Monoclinic CaFeIrGe2 from first principles

CaFeIrGe2 was derived from CaMnIrGe2 (I-4m2) by replacing Mn by Fe, then rearranging the Fe and Ir atoms into a pattern of space group C2.

The geometry is from r2SCAN (our DFT code, 500 eV cutoff) under symmetry constraints. Single-point runs followed with the hybrid HSE06 (our DFT code). Values from PBEsol (our DFT code) follow a separate relaxation.

Computing times, on virtual CPUs of a shared AMD EPYC server
Method | k-points | One run
r2SCAN (our DFT code) | 7×7×7 | 2.3 min on 12 CPUs
r2SCAN (VASP) | 7×7×7 | not given
PBEsol (our DFT code) | 7×7×7 | 75 s on 16 CPUs
r2SCAN (our DFT code, second run) | 7×7×7 | 3.6 min on 4 CPUs
HSE06 (our DFT code) | 7×7×7 | 8.7 min on 16 CPUs
PBEsol+DMFT (w2dynamics) | 8×6×8 | not given
One run is the wall time to compute the 15-atom cell from scratch, at fixed geometry with those k-points, plus any analysis of its bands, orbitals and charges, which differs between methods. DMFT's k-points and times are for primitive cells, which can have fewer atoms, and one run covers its bands and all the iterations of its loop.

r2SCAN tends to overstate a metal's moments. HSE06 tends to make a metal's bands too wide and its moments too large, so a GGA is often nearer to measurement. The density of states is a broadened average over interpolated bands, and can be 20% or more from the value at the Fermi level itself. The spins were started parallel, and another order may lie lower.

The crystal is monoclinic (C2). Its primitive cell in extended XYZ format, in Å:
15
Lattice="-4.0894 0.0026 -4.0894 2.0464 -5.3578 2.0464 -8.075 0.0013 3.9856" pbc="T T T"
Ca -4.105 0.003 -4.073
Ca -4.069 0.001 -0.02
Ca -8.08 0.003 -0.099
Fe -6.068 -2.678 4.025
Fe -1.942 -2.678 -0.101
Fe -8.123 -2.676 1.991
Ir -6.125 -2.676 -0.008
Ir -3.995 -2.676 -2.138
Ir -4.098 -2.678 2.055
Ge -8.077 -4.116 3.956
Ge -4.032 -3.971 -0.033
Ge -4.034 -4.079 4.059
Ge -6.102 -1.276 1.991
Ge -10.088 -1.236 1.944
Ge -6.099 -1.382 -2.101

Property | Method and value
Formation energy (eV/atom) | r2SCAN gives −0.500, PBEsol gives −0.518
Spin moment per atom (μB) | r2SCAN gives 0.50, HSE06 gives 0.60, PBEsol gives 0.13
Volume per atom (Å³) | r2SCAN gives 17.61, PBEsol gives 16.82
Density of states within 0.4 eV of E_F (states/eV per atom) | r2SCAN gives 0.45, HSE06 gives 0.26, PBEsol gives 0.64

It has no band gap in r2SCAN. It has none in HSE06 either. Dynamical mean-field theory (PBEsol+DMFT in w2dynamics; U = 6.6 eV and J = 0.82 eV on Fe d) describes the paramagnet at 600 K. Such results depend on U and J. The paramagnet is a metal whose quasiparticles are damped, so its mass enhancement is rough. It has a mass enhancement of 2.7 and unscreened d moments of up to 1.6 μB.

At 0 K, the machine-learned potential PET-OMat-S finds no imaginary vibration in a supercell of 60 atoms.